Crystal record: LiNiSi4 (I4/mcm)

The starting structure is that of LiIrSn4 (I4/mcm), with Ir replaced by Ni, and Sn replaced by Si.

VASP relaxed the atoms and the lattice in PBE, with PBE PAW potentials (Li_sv, Si, Ni_pv), a 520 eV cutoff, Gaussian smearing of 0.1 eV and 6×6×6 k-points along the computed cell's own vectors. The spins are collinear and spin–orbit coupling is left out, so no moment has an orbital part. An atom's moment is the part within a sphere round it, so the atoms' moments needn't add up to the cell's.

Computing times, on virtual CPUs of a shared Intel Xeon server
Method | k-points | Work | Runs | Total CPU time
PBE (VASP) | 6×6×6 | 1 cell of 12 atoms, relaxed | 5 | 48 min
A total includes any relaxation, mostly from another method's geometry, and further runs for band edges, spin states, other properties or references, whose cells and meshes can differ.

The PBE formation energy is against the pure elements, each relaxed by the same method, and has no fitted corrections. In a test on known compounds, such values lay typically 0.05 eV per atom from measured enthalpies, and over 0.18 in one case of ten. It doesn't show whether the crystal is stable against other compounds.

Property | Method and value
Net spin moment of the 12-atom cell | PBE gives 0.00 μB
Formation energy | PBE gives −0.086 eV/atom
Volume | PBE gives 13.28 Å³ per atom

In PBE the state given has no atom with a moment of 0.1 μB or more, and no gap or one of under 0.1 eV. Its spins started with sizes of 1.5 μB on Ni. The crystal was first relaxed from a start with parallel spins, and two other patterns of signs were then tried at that geometry. Both ended with much the same moments as the first. An order that wasn't tried may lie lower. The relaxation kept the symmetry of the atoms and their starting spins. Any distortions of under 0.02 Å were then averaged out.

The crystal is tetragonal, I4/mcm (No. 140), with a = 5.661 Å, c = 9.945 Å. These and the sites are of the conventional cell, and the computed one has 12 atoms.

Element | Site | Position | Spin moment in PBE (μB)
Li | 4c | 0, 0, 0 | 0.00
Si | 16l | 0.1519, 0.3481, 0.1341 | 0.00
Ni | 4a | 0, 0, 1/4 | 0.00